Computed properties of NbW2Al6 (C222)

The starting structure is that of WAl2 (P6_422), with 1/3 of the W replaced by Nb in one ordered arrangement.

PBEsol: plane-wave DFT, gave the structure
PET-MAD-S 1.6: machine-learned potential, relaxed for itself

Computing times, on virtual CPUs of a shared Intel Xeon (Granite Rapids) server
Method | k-points | One run
PBEsol | 7×7×5 | 55 s on 1 CPU
r2SCAN | 7×7×5 | 38 s on 1 CPU
PET-MAD-S 1.6 | n/a | under 1 s on 1 CPU
One run is the wall time to compute the 9-atom cell from scratch, at fixed geometry with those k-points, plus any analysis of its bands, orbitals and charges, which differs between methods.

A machine-learned potential finds that this structure, once disturbed, distorts and gains at least 43 meV per atom. The density of states is a broadened average over interpolated bands, and can be 20% or more from the value at the Fermi level itself.

Property | Method and value
Formation energy (eV/atom) | PBEsol gives −0.047, PET-MAD-S 1.6 gives −0.097
Volume per atom (Å³) | PBEsol gives 15.57, PET-MAD-S 1.6 gives 15.60
Density of states at E_F (states/eV per atom) | PBEsol gives 0.77

It has no band gap in PBEsol, and the states at the Fermi level are mainly W d and Nb d.

At 0 K, PET-MAD-S 1.6 finds it unstable, with imaginary vibration at the zone centre (down to 98i cm⁻¹).

data_NbW2Al6
_symmetry_space_group_name_H-M 'C222'
_symmetry_Int_Tables_number 21
_cell_length_a 4.872
_cell_length_b 8.443
_cell_length_c 6.814
_cell_angle_alpha 90
_cell_angle_beta 90
_cell_angle_gamma 90
loop_
_atom_site_label
_atom_site_fract_x
_atom_site_fract_y
_atom_site_fract_z
Al1 0 0.1697 0.5
Al2 0.2475 0.5873 0.1605
Nb1 0 0.5 0.5
W1 0.25 0.25 0.1731